Relaxed structures: CdHg3STe3

In CdHg3STe3, one Cd atom in 4 was replaced by Cu, Ga or In. All runs used one cell of 32 atoms, in which the atoms and the lattice relaxed.

Cu substituting for Cd in CdHg3STe3 (R3m), 1 in 4, relaxed in r2SCAN:
{"group": "R3m", "cell": {"a": 17.947, "c": 11.034}, "sites": [["Cd", "9b", 0.0003, 0.5001, 0.9746], ["Cu", "3a", 0, 0, 0.9725], ["Hg", "9b", 0.0778, 0.1557, 0.6799], ["Hg", "9b", 0.1725, 0.0862, 0.3337], ["Hg", "18c", 0.0037, 0.2475, 0.0097], ["S", "3a", 0, 0, 0.7673], ["S", "9b", 0.1667, 0.3334, 0.0768], ["Te", "9b", 0.0845, 0.1689, 0.4209], ["Te", "9b", 0.1493, 0.0746, 0.0782], ["Te", "18c", 0.0837, 0.415, 0.4183]]}

Cu substituting for Cd in CdHg3STe3 (R3m), 1 in 4, relaxed in PBEsol:
{"group": "R3m", "cell": {"a": 17.773, "c": 10.925}, "sites": [["Cd", "9b", 0.0002, 0.5001, 0.9752], ["Cu", "3a", 0, 0, 0.9721], ["Hg", "9b", 0.0777, 0.1554, 0.6792], ["Hg", "9b", 0.1731, 0.0865, 0.3337], ["Hg", "18c", 0.0042, 0.2477, 0.0096], ["S", "3a", 0, 0, 0.7672], ["S", "9b", 0.1667, 0.3334, 0.0769], ["Te", "9b", 0.0844, 0.1688, 0.4208], ["Te", "9b", 0.1489, 0.0744, 0.0783], ["Te", "18c", 0.0836, 0.4151, 0.4185]]}

Ga substituting for Cd in CdHg3STe3 (R3m), 1 in 4, relaxed in r2SCAN:
{"group": "R3m", "cell": {"a": 18.132, "c": 11.048}, "sites": [["Cd", "9b", 0.0001, 0.5, 0.9715], ["Ga", "3a", 0, 0, 0.979], ["Hg", "9b", 0.0814, 0.1629, 0.6816], ["Hg", "9b", 0.1702, 0.0851, 0.3469], ["Hg", "18c", 0.0068, 0.2512, 0.0061], ["S", "3a", 0, 0, 0.7679], ["S", "9b", 0.1669, 0.3338, 0.0741], ["Te", "9b", 0.0855, 0.1711, 0.4203], ["Te", "9b", 0.1546, 0.0773, 0.0797], ["Te", "18c", 0.0829, 0.4131, 0.4157]]}

Ga substituting for Cd in CdHg3STe3 (R3m), 1 in 4, relaxed in PBEsol:
{"group": "R3m", "cell": {"a": 17.955, "c": 10.932}, "sites": [["Cd", "9b", 0.1667, 0.3335, 0.3052], ["Ga", "3a", 0, 0, 0.9791], ["Hg", "9b", 0.081, 0.1619, 0.6815], ["Hg", "9b", 0.17, 0.085, 0.346], ["Hg", "18c", 0.0072, 0.2516, 0.0064], ["S", "3a", 0, 0, 0.7644], ["S", "9b", 0.1671, 0.3341, 0.0738], ["Te", "9b", 0.0857, 0.1714, 0.4206], ["Te", "9b", 0.1556, 0.0778, 0.0805], ["Te", "18c", 0.0831, 0.4132, 0.4159]]}

In substituting for Cd in CdHg3STe3 (R3m), 1 in 4, relaxed in r2SCAN:
{"group": "R3m", "cell": {"a": 18.207, "c": 11.101}, "sites": [["Cd", "9b", 0.1668, 0.3336, 0.309], ["Hg", "9b", 0.0812, 0.1624, 0.6759], ["Hg", "9b", 0.1712, 0.0856, 0.3454], ["Hg", "18c", 0.0091, 0.2558, 0.0059], ["In", "3a", 0, 0, 0.9819], ["S", "3a", 0, 0, 0.7531], ["S", "9b", 0.1671, 0.3342, 0.0784], ["Te", "9b", 0.0851, 0.1703, 0.4181], ["Te", "9b", 0.1648, 0.0824, 0.0831], ["Te", "18c", 0.0841, 0.4146, 0.4167]]}

In substituting for Cd in CdHg3STe3 (R3m), 1 in 4, relaxed in PBEsol:
{"group": "R3m", "cell": {"a": 18.017, "c": 10.999}, "sites": [["Cd", "9b", 0.1668, 0.3337, 0.3084], ["Hg", "9b", 0.081, 0.1619, 0.676], ["Hg", "9b", 0.171, 0.0855, 0.3449], ["Hg", "18c", 0.009, 0.2559, 0.006], ["In", "3a", 0, 0, 0.9818], ["S", "3a", 0, 0, 0.7507], ["S", "9b", 0.1672, 0.3344, 0.0777], ["Te", "9b", 0.0853, 0.1707, 0.4186], ["Te", "9b", 0.1657, 0.0828, 0.0839], ["Te", "18c", 0.0844, 0.4145, 0.4171]]}
